Relaxed structures: Zn2SeTe

One point defect at a time was put into Zn2SeTe: Se vacancy (site 1 of 3); Te vacancy (site 1 of 3). The perfect cell has 36 atoms. Its lattice was held, and the atoms relaxed.

Zn2SeTe (P3m1), relaxed in PBE (GPAW):
{"group": "P3m1", "cell": {"a": 4.202, "c": 20.682}, "sites": [["Se", "1b", "1/3", "2/3", 0.9586], ["Se", "1c", "2/3", "1/3", 0.1158], ["Se", "1c", "2/3", "1/3", 0.8014], ["Te", "1b", "1/3", "2/3", 0.2816], ["Te", "1b", "1/3", "2/3", 0.6336], ["Te", "1c", "2/3", "1/3", 0.4576], ["Zn", "1b", "1/3", "2/3", 0.1524], ["Zn", "1b", "1/3", "2/3", 0.5052], ["Zn", "1b", "1/3", "2/3", 0.8381], ["Zn", "1c", "2/3", "1/3", 0.3292], ["Zn", "1c", "2/3", "1/3", 0.6813], ["Zn", "1c", "2/3", "1/3", 0.9953]]}

A neutral Se vacancy (site 1 of 3) in Zn2SeTe (P3m1), 36-atom cell, relaxed in PBE (GPAW):
35
Lattice="0 7.2784 0 -6.3033 -3.6392 0 0 0 20.6824" pbc="T T T"
Zn 0 2.801 0.287
Se -4.266 2.357 2.34
Se -2.038 5.996 2.34
Zn 0 4.058 2.512
Zn -2.652 0.847 3.328
Zn -3.651 4.486 3.328
Te 0 4.703 5.529
Te -2.096 1.078 5.863
Te -4.207 4.717 5.863
Zn -4.291 2.23 6.763
Zn 0 2.443 6.775
Zn -2.012 5.87 6.763
Te -4.225 2.364 9.43
Te 0 2.393 9.436
Te -2.079 6.003 9.43
Zn -2.108 1.167 10.413
Zn -4.196 4.806 10.413
Zn 0 4.811 10.487
Te -4.198 -2.372 13.082
Te -2.105 1.267 13.082
Te 0 4.917 13.137
Zn -2.118 -1.139 14.118
Zn -4.185 2.5 14.118
Zn 0 2.477 14.089
Se -2.124 -1.067 16.608
Se -4.18 2.572 16.608
Se 0 2.564 16.572
Zn 0 5.001 17.32
Zn -4.235 -2.271 17.409
Zn -2.068 1.369 17.409
Se 0 5.105 19.792
Se -4.281 -2.192 19.918
Se -2.022 1.447 19.918
Zn -2.146 -1.018 20.527
Zn -4.158 2.621 20.527

A neutral Te vacancy (site 1 of 3) in Zn2SeTe (P3m1), 36-atom cell, relaxed in PBE (GPAW):
{"group": "P31m", "cell": {"a": 7.278, "c": 20.682}, "sites": [["Se", "1a", 0, 0, 0.9605], ["Se", "2b", "1/3", "2/3", 0.96], ["Se", "3c", 0, 0.6636, 0.1187], ["Se", "3c", 0, 0.6654, 0.8018], ["Te", "1a", 0, 0, 0.6373], ["Te", "2b", "1/3", "2/3", 0.2893], ["Te", "2b", "1/3", "2/3", 0.6304], ["Te", "3c", 0, 0.6763, 0.4548], ["Zn", "1a", 0, 0, 0.1292], ["Zn", "1a", 0, 0, 0.5102], ["Zn", "1a", 0, 0, 0.8377], ["Zn", "2b", "1/3", "2/3", 0.1631], ["Zn", "2b", "1/3", "2/3", 0.4991], ["Zn", "2b", "1/3", "2/3", 0.8386], ["Zn", "3c", 0, 0.6621, 0.6804], ["Zn", "3c", 0, 0.6641, 0.997], ["Zn", "3c", 0, 0.7569, 0.3249]]}
